Relaxed structures: KInBr3

In KInBr3, one K atom in 8 (9-fold site) was replaced by Ca, Rb or Sr. All runs used one cell of 40 atoms, in which the atoms and the lattice relaxed.

KInBr3 (P-3), relaxed in HSE06:
{"group": "P-3", "cell": {"a": 8.696, "c": 10.978}, "sites": [["Br", "6g", 0.093, 0.6979, 0.8785], ["Br", "6g", 0.1041, 0.7172, 0.3724], ["In", "2d", "1/3", "2/3", 0.0006], ["In", "2d", "1/3", "2/3", 0.2517], ["K", "2c", 0, 0, 0.2329], ["K", "2d", "1/3", "2/3", 0.6272]]}

KInBr3 (P-3), relaxed in PBEsol:
{"group": "P-3", "cell": {"a": 8.481, "c": 10.793}, "sites": [["Br", "6g", 0.0836, 0.691, 0.8756], ["Br", "6g", 0.0985, 0.7171, 0.3786], ["In", "2d", "1/3", "2/3", 0.0022], ["In", "2d", "1/3", "2/3", 0.255], ["K", "2c", 0, 0, 0.2344], ["K", "2d", "1/3", "2/3", 0.6281]]}

Ca substituting for K (9-fold site) in KInBr3 (P-3), 1 in 8, spin-polarized, relaxed in HSE06:
40
Lattice="8.6612 0 0 -4.3306 7.5008 0 0 0 21.9471" pbc="T T T"
In 4.331 2.5 0.182
In 0 5.001 0.159
Br -0.897 3.022 2.011
Br 2.162 5.213 2.011
Br -1.265 6.767 2.011
K 0 0 2.809
In 4.331 2.5 2.939
Ca 0 5.001 4.021
Br 5.657 0.694 4.317
Br 2.103 2.255 4.317
Br 5.232 4.552 4.317
Br -0.739 2.958 6.604
Br 2.138 5.382 6.604
Br -1.399 6.661 6.604
K 4.331 2.5 6.864
In 0 5.001 8.073
K 0 0 8.19
Br 5.651 0.698 9.454
Br 2.11 2.258 9.454
Br 5.231 4.544 9.454
In 4.331 2.5 10.837
In 0 5.001 10.83
Br -0.903 2.935 12.11
Br 2.24 5.251 12.11
Br -1.337 6.815 12.11
K 0 0 13.501
In 4.331 2.5 13.595
Br 5.727 0.739 14.886
Br 2.107 2.171 14.886
Br 5.158 4.591 14.886
K 0 5.001 15.035
Br -0.864 2.835 17.69
Br 2.308 5.335 17.69
Br -1.443 6.832 17.69
K 4.331 2.5 17.843
In 0 5.001 19.083
K 0 0 19.213
Br 5.683 0.67 20.87
Br 2.07 2.244 20.87
Br 5.24 4.586 20.87

Ca substituting for K (9-fold site) in KInBr3 (P-3), 1 in 8, spin-polarized, relaxed in PBEsol:
40
Lattice="8.4393 0 0 -4.2196 7.3086 0 0 0 21.5632" pbc="T T T"
In 4.22 2.436 0.135
In 0 4.872 0.114
Br -0.947 2.942 1.932
Br 2.145 5.018 1.932
Br -1.198 6.657 1.932
K 0 0 2.734
In 4.22 2.436 2.873
Ca 0 4.872 3.994
Br 5.537 0.614 4.262
Br 1.983 2.206 4.262
Br 5.139 4.488 4.262
Br -0.761 2.853 6.437
Br 2.129 5.223 6.437
Br -1.368 6.541 6.437
K 4.22 2.436 6.751
In 0 4.872 7.936
K 0 0 8.007
Br 5.491 0.608 9.269
Br 2.001 2.249 9.269
Br 5.167 4.452 9.269
In 4.22 2.436 10.685
In 0 4.872 10.666
Br -0.956 2.843 11.974
Br 2.236 5.06 11.974
Br -1.28 6.715 11.974
K 0 0 13.285
In 4.22 2.436 13.423
Br 5.611 0.686 14.734
Br 2.008 2.106 14.734
Br 5.04 4.516 14.734
K 0 4.872 14.783
Br -0.831 2.726 17.359
Br 2.274 5.226 17.359
Br -1.444 6.665 17.359
K 4.22 2.436 17.531
In 0 4.872 18.757
K 0 0 18.93
Br 5.469 0.55 20.399
Br 1.961 2.297 20.399
Br 5.229 4.462 20.399

Ca substituting for K (9-fold site) in KInBr3 (P-3), 1 in 8, spin-polarized, relaxed in r2SCAN:
40
Lattice="8.5618 0 0 -4.2809 7.4147 0 0 0 21.7664" pbc="T T T"
In 0 4.943 0.113
In 4.281 2.472 0.161
Br -0.926 2.976 1.957
Br 2.167 5.125 1.957
Br -1.241 6.729 1.957
K 0 0 2.762
In 4.281 2.472 2.908
Ca 0 4.943 3.998
Br 5.609 0.655 4.295
Br 2.044 2.23 4.295
Br 5.19 4.53 4.295
Br -0.769 2.907 6.545
Br 2.148 5.295 6.545
Br -1.379 6.627 6.545
K 4.281 2.472 6.817
In 0 4.943 8.019
K 0 0 8.097
Br 5.591 0.66 9.374
Br 2.057 2.242 9.374
Br 5.194 4.512 9.374
In 4.281 2.472 10.774
In 0 4.943 10.764
Br -0.913 2.881 12.057
Br 2.243 5.184 12.057
Br -1.33 6.765 12.057
K 0 0 13.446
In 4.281 2.472 13.523
Br 5.66 0.698 14.822
Br 2.056 2.164 14.822
Br 5.127 4.552 14.822
K 0 4.943 14.901
Br -0.852 2.773 17.504
Br 2.305 5.29 17.504
Br -1.453 6.766 17.504
K 4.281 2.472 17.696
In 0 4.943 18.894
K 0 0 19.07
Br 5.627 0.638 20.651
Br 2.02 2.223 20.651
Br 5.196 4.554 20.651

Rb substituting for K (9-fold site) in KInBr3 (P-3), 1 in 8, relaxed in HSE06:
40
Lattice="8.704 0 0 -4.352 7.5379 0 0 0 22.0985" pbc="T T T"
Br -0.913 2.974 1.27
Br 2.233 5.26 1.27
Br -1.32 6.842 1.27
K 0 0 2.489
In 4.352 2.513 2.744
Br 5.843 0.84 4.079
Br 2.158 2.058 4.079
Br 5.055 4.64 4.079
Rb 0 5.025 4.132
K 4.352 2.513 6.95
Br -0.781 2.911 7.012
Br 2.221 5.405 7.012
Br -1.44 6.759 7.012
In 0 5.025 8.325
K 0 0 8.55
Br 5.664 0.701 9.742
Br 2.127 2.282 9.742
Br 5.264 4.555 9.742
In 4.352 2.513 11.083
In 0 5.025 11.08
Br -0.906 2.977 12.416
Br 2.227 5.265 12.416
Br -1.321 6.834 12.416
K 0 0 13.648
In 4.352 2.513 13.84
Br 5.786 0.786 15.166
Br 2.139 2.134 15.166
Br 5.131 4.618 15.166
K 0 5.025 15.171
K 4.352 2.513 17.971
Br -0.774 2.915 17.969
Br 2.215 5.41 17.969
Br -1.44 6.751 17.969
In 0 5.025 19.288
K 0 0 19.512
Br 5.669 0.707 20.733
Br 2.13 2.275 20.733
Br 5.257 4.556 20.733
In 0 5.025 22.043
In 4.352 2.513 22.08

Rb substituting for K (9-fold site) in KInBr3 (P-3), 1 in 8, relaxed in PBEsol:
40
Lattice="8.4868 0 0 -4.2434 7.3498 0 0 0 21.7139" pbc="T T T"
In 4.243 2.45 0.001
Br -0.964 2.881 1.283
Br 2.23 5.074 1.283
Br -1.266 6.744 1.283
K 0 0 2.463
In 4.243 2.45 2.737
Rb 0 4.9 4.049
Br 5.723 0.781 4.082
Br 2.058 2.003 4.082
Br 4.949 4.566 4.082
K 4.243 2.45 6.832
Br -0.784 2.796 6.819
Br 2.214 5.273 6.819
Br -1.43 6.631 6.819
In 0 4.9 8.14
K 0 0 8.383
Br 5.503 0.613 9.538
Br 2.023 2.277 9.538
Br 5.204 4.46 9.538
In 4.243 2.45 10.904
In 0 4.9 10.869
Br -0.954 2.883 12.23
Br 2.224 5.082 12.23
Br -1.27 6.735 12.23
K 0 0 13.427
In 4.243 2.45 13.634
K 0 4.9 14.897
Br 5.664 0.723 14.97
Br 2.038 2.083 14.97
Br 5.029 4.543 14.97
Br -0.781 2.801 17.589
Br 2.208 5.273 17.589
Br -1.427 6.626 17.589
K 4.243 2.45 17.667
In 0 4.9 18.917
K 0 0 19.154
Br 5.509 0.619 20.342
Br 2.024 2.269 20.342
Br 5.196 4.462 20.342
In 0 4.9 21.645

Rb substituting for K (9-fold site) in KInBr3 (P-3), 1 in 8, relaxed in r2SCAN:
40
Lattice="8.6025 0 0 -4.3013 7.45 0 0 0 21.8738" pbc="T T T"
Br -0.928 2.92 1.276
Br 2.236 5.187 1.276
Br -1.309 6.793 1.276
K 0 0 2.49
In 4.301 2.483 2.746
Br 5.783 0.8 4.088
Br 2.103 2.042 4.088
Br 5.018 4.608 4.088
Rb 0 4.967 4.086
K 4.301 2.483 6.876
Br -0.797 2.855 6.896
Br 2.228 5.332 6.896
Br -1.43 6.713 6.896
In 0 4.967 8.213
K 0 0 8.437
Br 5.602 0.663 9.624
Br 2.074 2.267 9.624
Br 5.228 4.52 9.624
In 4.301 2.483 10.98
In 0 4.967 10.957
Br -0.918 2.922 12.309
Br 2.23 5.194 12.309
Br -1.312 6.784 12.309
K 0 0 13.544
In 4.301 2.483 13.727
K 0 4.967 15.014
Br 5.721 0.742 15.058
Br 2.083 2.124 15.058
Br 5.1 4.584 15.058
Br -0.793 2.86 17.74
Br 2.221 5.333 17.74
Br -1.428 6.707 17.74
K 4.301 2.483 17.789
In 0 4.967 19.063
K 0 0 19.281
Br 5.607 0.669 20.501
Br 2.077 2.26 20.501
Br 5.22 4.522 20.501
In 0 4.967 21.807
In 4.301 2.483 21.866

Sr substituting for K (9-fold site) in KInBr3 (P-3), 1 in 8, spin-polarized, relaxed in HSE06:
40
Lattice="8.6421 0 0 -4.3211 7.4843 0 0 0 22.1392" pbc="T T T"
In 4.321 2.495 0.147
In 0 4.99 0.105
Br -0.933 2.974 1.894
Br 2.212 5.19 1.894
Br -1.28 6.805 1.894
K 0 0 2.775
In 4.321 2.495 2.908
Sr 0 4.99 4.101
Br 5.624 0.68 4.327
Br 2.098 2.273 4.327
Br 5.241 4.53 4.327
Br -0.736 2.929 6.757
Br 2.153 5.383 6.757
Br -1.417 6.657 6.757
K 4.321 2.495 6.934
In 0 4.99 8.211
K 0 0 8.384
Br 5.621 0.69 9.567
Br 2.108 2.271 9.567
Br 5.234 4.523 9.567
In 4.321 2.495 10.963
In 0 4.99 10.967
Br -0.897 2.917 12.235
Br 2.243 5.249 12.235
Br -1.347 6.803 12.235
K 0 0 13.663
In 4.321 2.495 13.723
Br 5.709 0.731 15.018
Br 2.1 2.175 15.018
Br 5.155 4.578 15.018
K 0 4.99 15.193
Br -0.861 2.822 17.835
Br 2.308 5.328 17.835
Br -1.447 6.819 17.835
K 4.321 2.495 18.008
In 0 4.99 19.233
K 0 0 19.383
Br 5.66 0.665 21.016
Br 2.066 2.25 21.016
Br 5.236 4.57 21.016

Sr substituting for K (9-fold site) in KInBr3 (P-3), 1 in 8, spin-polarized, relaxed in PBEsol:
40
Lattice="8.4241 0 0 -4.212 7.2955 0 0 0 21.7346" pbc="T T T"
In 4.212 2.432 0.075
In 0 4.864 0.054
Br -0.977 2.903 1.797
Br 2.187 4.998 1.797
Br -1.209 6.691 1.797
K 0 0 2.73
In 4.212 2.432 2.828
Sr 0 4.864 4.052
Br 5.519 0.608 4.269
Br 1.979 2.212 4.269
Br 5.138 4.476 4.269
Br -0.758 2.824 6.588
Br 2.145 5.227 6.588
Br -1.388 6.54 6.588
K 4.212 2.432 6.815
In 0 4.864 8.069
K 0 0 8.187
Br 5.467 0.602 9.383
Br 2 2.26 9.383
Br 5.17 4.434 9.383
In 4.212 2.432 10.81
In 0 4.864 10.799
Br -0.949 2.827 12.101
Br 2.238 5.061 12.101
Br -1.29 6.704 12.101
K 0 0 13.449
In 4.212 2.432 13.55
Br 5.597 0.683 14.873
Br 2.005 2.106 14.873
Br 5.034 4.506 14.873
K 0 4.864 14.918
Br -0.823 2.729 17.497
Br 2.26 5.218 17.497
Br -1.437 6.644 17.497
K 4.212 2.432 17.673
In 0 4.864 18.897
K 0 0 19.07
Br 5.447 0.54 20.486
Br 1.956 2.308 20.486
Br 5.233 4.447 20.486

Sr substituting for K (9-fold site) in KInBr3 (P-3), 1 in 8, spin-polarized, relaxed in r2SCAN:
40
Lattice="8.5505 0 0 -4.2753 7.405 0 0 0 21.9374" pbc="T T T"
In 4.275 2.468 0.112
In 0 4.937 0.054
Br -0.955 2.927 1.834
Br 2.218 5.114 1.834
Br -1.263 6.768 1.834
K 0 0 2.766
In 4.275 2.468 2.867
Sr 0 4.937 4.07
Br 5.585 0.651 4.303
Br 2.046 2.243 4.303
Br 5.194 4.511 4.303
Br -0.763 2.879 6.692
Br 2.163 5.304 6.692
Br -1.4 6.626 6.692
K 4.275 2.468 6.878
In 0 4.937 8.15
K 0 0 8.292
Br 5.566 0.654 9.481
Br 2.059 2.258 9.481
Br 5.201 4.493 9.481
In 4.275 2.468 10.893
In 0 4.937 10.894
Br -0.901 2.863 12.175
Br 2.247 5.193 12.175
Br -1.345 6.754 12.175
K 0 0 13.62
In 4.275 2.468 13.644
Br 5.643 0.692 14.95
Br 2.053 2.172 14.95
Br 5.129 4.541 14.95
K 0 4.937 15.04
Br -0.846 2.766 17.626
Br 2.303 5.289 17.626
Br -1.456 6.755 17.626
K 4.275 2.468 17.837
In 0 4.937 19.02
K 0 0 19.212
Br 5.605 0.631 20.759
Br 2.019 2.235 20.759
Br 5.201 4.539 20.759
